Computed properties of Ca3MgAl16 (Pm)

This crystal was built from MgB4 (Pnma) by replacing 75% of the Mg by Ca in an ordered pattern, then replacing B by Al.

Method
PBEsol: plane-wave DFT (VASP), gave the structure
SevenNet-l3i5: machine-learned potential, relaxed for itself

Computing times, on virtual CPUs of a shared Intel Xeon server
Method | k-points | One run
PBEsol (VASP) | 4×5×3 | 3.5 min on 2 CPUs
r2SCAN (VASP) | 4×5×3 | 8.6 min on 2 CPUs
SevenNet-l3i5 | n/a | under 1 s on 1 CPU
One run is the wall time to compute the 20-atom cell from scratch, at fixed geometry with those k-points, plus any analysis of its bands, orbitals and charges, which differs between methods.

An atom moved by 2.0 Å as the cell relaxed, so its bonds may not be those that it was built with. The cell's proportions changed by 42% as it relaxed. The density of states is a broadened average over interpolated bands, and can be 20% or more from the value at the Fermi level itself.

Structure
The crystal is monoclinic (Pm). Its primitive cell in extended XYZ format, in Å:
20
Lattice="6.7468 0 1.2264 0 5.7399 0 1.8184 0 10.6173" pbc="T T T"
Al 4.389 1.435 2.187
Al 4.187 4.305 9.52
Al 6.491 4.305 7.986
Al 2.228 1.435 3.87
Al 4.588 1.435 4.934
Al 4.433 4.305 6.209
Al 1.709 4.305 8.677
Al 6.84 1.435 3.312
Al 6.266 0.045 10.453
Al 2.208 5.661 1.427
Al 6.804 5.661 5.578
Al 2.071 0.103 6.409
Al 2.071 2.767 6.409
Al 6.804 2.949 5.578
Al 2.208 2.949 1.427
Al 6.266 2.825 10.453
Ca 5.203 1.435 7.855
Ca 5.876 4.305 2.554
Ca 2.299 1.435 9.662
Mg 2.713 4.305 3.939

Properties
Property | PBEsol | SevenNet-l3i5
Formation energy (eV/atom) | −0.043 | −0.093
Volume per atom (Å³) | 19.92 | 20.53
Density of states within 0.4 eV of E_F (states/eV per atom) | 0.45 | n/a

It has no band gap in PBEsol, and the states at the Fermi level are mainly Al p and Al s.